Relaxed structures: Ca2AuN

In Ca2AuN, every Ca atom was replaced by Mg or Ba. Each began in the structure of Ca2AuN, and the atoms and the lattice relaxed within its symmetry.

Ca2AuN (R3m), relaxed in mBEEF (VASP):
{"group": "R3m", "cell": {"a": 3.673, "c": 21.454}, "sites": [["Au", "3a", 0, 0, 0.4417], ["Ca", "3a", 0, 0, 0.0005], ["Ca", "3a", 0, 0, 0.2174], ["N", "3a", 0, 0, 0.6079]]}

Mg2AuN (R3m), relaxed in PBEsol (Quantum ESPRESSO):
{"group": "R3m", "cell": {"a": 3.155, "c": 19.744}, "sites": [["Au", "3a", 0, 0, 0.5574], ["Mg", "3a", 0, 0, 0.005], ["Mg", "3a", 0, 0, 0.7777], ["N", "3a", 0, 0, 0.3923]]}

Mg2AuN (R3m), relaxed in mBEEF (VASP):
{"group": "R3m", "cell": {"a": 3.149, "c": 19.672}, "sites": [["Au", "3a", 0, 0, 0.4426], ["Mg", "3a", 0, 0, 0.2226], ["Mg", "3a", 0, 0, 0.9947], ["N", "3a", 0, 0, 0.6077]]}

Ba2AuN (R3m), relaxed in mBEEF (VASP):
{"group": "R3m", "cell": {"a": 4.065, "c": 23.983}, "sites": [["Au", "3a", 0, 0, 0.5582], ["Ba", "3a", 0, 0, 0.7864], ["Ba", "3a", 0, 0, 0.9965], ["N", "3a", 0, 0, 0.3914]]}
